Au2BrI (Amm2)

This crystal was modelled from Au2ClI (Amm2; itself made from CuI by substitution) by replacing Cl by Br.

Method
PBE+D3(BJ): plane-wave DFT (our DFT code), gave the structure

Computing times, on virtual CPUs of a shared Intel Xeon (Granite Rapids) server
Method | k-points | One run
PBE+D3(BJ) (our DFT code) | 11×8×8 | 3.2 min on 1 CPU
r2SCAN+rVV10 (VASP) | 11×8×8 | not given
HSE06+SOC (our DFT code) | 6×4×4 | 3.5 min on 6 CPUs
One run is the wall time to compute the 4-atom cell from scratch, at fixed geometry with those k-points, plus any analysis of its bands, orbitals and charges, which differs between methods.

The density of states is a broadened average over interpolated bands, and can be 20% or more from the value at the Fermi level itself. The formation energy's elemental references include the Br2 molecule and the I2 molecule.

Structure
The crystal is orthorhombic (Amm2). Its primitive cell in POSCAR format:
Au2BrI
1.0
3.8037 0 0
0 3.4934 4.2108
0 -3.4934 4.2108
Br I Au
1 1 2
Direct
0 0.8196 0.8196
0.5 0.1721 0.1721
0 0.396 0.396
0.5 0.6123 0.6123

Stability
At 0 K, PBE+D3(BJ) finds no imaginary vibration at the zone centre.

Properties
Property | PBE+D3(BJ)
Formation energy (eV/atom) | −0.123
Volume per atom (Å³) | 27.98
Bulk modulus (GPa) | 24
Density of states at E_F (states/eV per atom) | 0.08
Shear modulus (GPa) | 9
Highest phonon at Γ (cm⁻¹) | 193

It has no band gap in PBE+D3(BJ), and the states at the Fermi level are mainly I p and Au d. Local-orbital vdW-DF-cx in the program SIESTA has no result, as it relaxes the parent to another structure.